Crystal record: Mg3CdIr4Rh4Al4 (P-43m)

This crystal was modelled from MgIrRhAl (F-43m) by replacing 25% of the Mg by Cd in an ordered pattern.

Structure relaxed by r2SCAN in the program VASP. Relaxed separately: PBEsol (VASP) and the machine-learned potential PET-OMat-S.

Computing times, on virtual CPUs of a shared Intel Xeon server
Method | k-points | One run
r2SCAN (VASP) | 5×5×5 | not given
r2SCAN (GPAW) | 5×5×5 | 15 min on 8 CPUs
PBEsol (VASP) | 5×5×5 | not given
TASK (VASP) | 5×5×5 | not given
LAK (VASP) | 5×5×5 | not given
PET-OMat-S | n/a | under 1 s on 1 CPU
One run is the wall time to compute the 16-atom cell from scratch, at fixed geometry with those k-points, plus any analysis of its bands, orbitals and charges, which differs between methods.

The density of states is a broadened average over interpolated bands, and can be 20% or more from the value at the Fermi level itself.

The crystal is cubic (P-43m). Its primitive cell in extended XYZ format, in Å:
16
Lattice="4.3087 -4.3087 0 0 0 -6.0935 4.3087 4.3087 0" pbc="T T T"
Cd 0 0 0
Mg 2.154 2.154 -3.047
Mg 4.309 0 0
Mg 2.154 -2.154 -3.047
Al 4.309 0 -3.047
Al 2.154 -2.154 0
Al 0 0 -3.047
Al 2.154 2.154 0
Rh 4.309 -2.127 -1.543
Rh 6.436 0 -4.551
Rh 4.309 2.127 -1.543
Rh 2.182 0 -4.551
Ir 4.309 2.129 -4.552
Ir 2.18 0 -1.542
Ir 4.309 -2.129 -4.552
Ir 6.437 0 -1.542

Formation energy (eV/atom): r2SCAN gives −0.742, PBEsol gives −0.640, PET-OMat-S gives −0.663
Volume per atom (Å³): r2SCAN gives 14.14, PBEsol gives 14.04, PET-OMat-S gives 14.50
Bulk modulus (GPa): PET-OMat-S gives 175
Density of states within 0.4 eV of E_F (states/eV per atom): r2SCAN gives 0.31, PBEsol gives 0.36

It has no band gap in r2SCAN, and the states at the Fermi level are mainly Rh d and Ir d. With 7×7×7 k-points in place of 5×5×5, r2SCAN gives a density of states within 0.4 eV of E_F of 0.28 states/eV per atom.

At 0 K, PET-OMat-S finds no imaginary vibration at the zone centre.